Y4Se3OF4 (I4mm)

This crystal was derived from PrSF (P4/nmm) by replacing S by O, then replacing Pr by Y, then replacing 75% of the O by Se in an ordered pattern.

The geometry is from r2SCAN (our DFT code, 500 eV cutoff) under symmetry constraints. Single-point runs followed with the hybrid HSE06 (VASP). Values from PBEsol (our DFT code) follow a separate relaxation.

Computing times, on virtual CPUs of a shared Intel Xeon server
Method | k-points | One run
r2SCAN (our DFT code) | 6×6×6 | 4.7 min on 1 CPU
PBEsol (our DFT code) | 6×6×6 | 2.5 min on 1 CPU
r2SCAN (our DFT code, second run) | 6×6×6 | 2.5 min on 1 CPU
CAM-B3LYP (VASP) | 3×3×3 | not given
HSE06 (VASP) | 3×3×3 | not given
One run is the wall time to compute the 12-atom cell from scratch, at fixed geometry with those k-points, plus any analysis of its bands, orbitals and charges, which differs between methods.

An atom moved by 0.8 Å as the cell relaxed, so its bonds may not be those that it was built with. A machine-learned potential finds that this structure, once disturbed, distorts and gains at least 30 meV per atom.

data_Y4Se3OF4
_symmetry_space_group_name_H-M 'I4mm'
_symmetry_Int_Tables_number 107
_cell_length_a 5.445
_cell_length_b 5.445
_cell_length_c 14.216
_cell_angle_alpha 90
_cell_angle_beta 90
_cell_angle_gamma 90
loop_
_atom_site_label
_atom_site_fract_x
_atom_site_fract_y
_atom_site_fract_z
F1 0.2365 0.2365 0.2655
Se1 0 0.5 0.0801
O1 0 0 0.4124
Se2 0 0 0.9365
Y1 0 0.5 0.3564
Y2 0 0 0.5545
Y3 0 0 0.1616

At 0 K, r2SCAN finds it unstable, with imaginary vibration at the zone centre (down to 139i cm⁻¹).

Method | Band gap (eV) | Formation energy (eV/atom) | Volume per atom (Å³) | Harmonic-mean electron mass (m_e)
r2SCAN | 2.15 | −3.315 | 17.56 | 0.356
HSE06 | 2.66 | n/a | n/a | n/a
PBEsol | 1.54 | −3.031 | 17.00 | 0.321

In r2SCAN the valence edge is mainly Se p; the conduction edge is mainly Y d. CAM-B3LYP typically makes a semiconductor's gap 2.5 eV too wide. The hybrid CAM-B3LYP in the program VASP disagrees on the band gap, giving 5.59 eV. The machine-learned potential SevenNet-0 has no result, as it relaxes the crystal to another structure.